Relaxed structures: CsPbBr3

In CsPbBr3, a fraction x of the Pb atoms was replaced by Sn. Every composition used one cell of 15 atoms with 3 of these sites, and the atoms and the lattice relaxed.

CsSnBr3 (R-3m), relaxed in PBEsol (GPAW):
{"group": "R-3m", "cell": {"a": 8.145, "c": 9.967}, "sites": [["Br", "9e", 0, 0.5, 0], ["Cs", "3a", 0, 0, 0], ["Sn", "3b", 0, 0, 0.5]]}
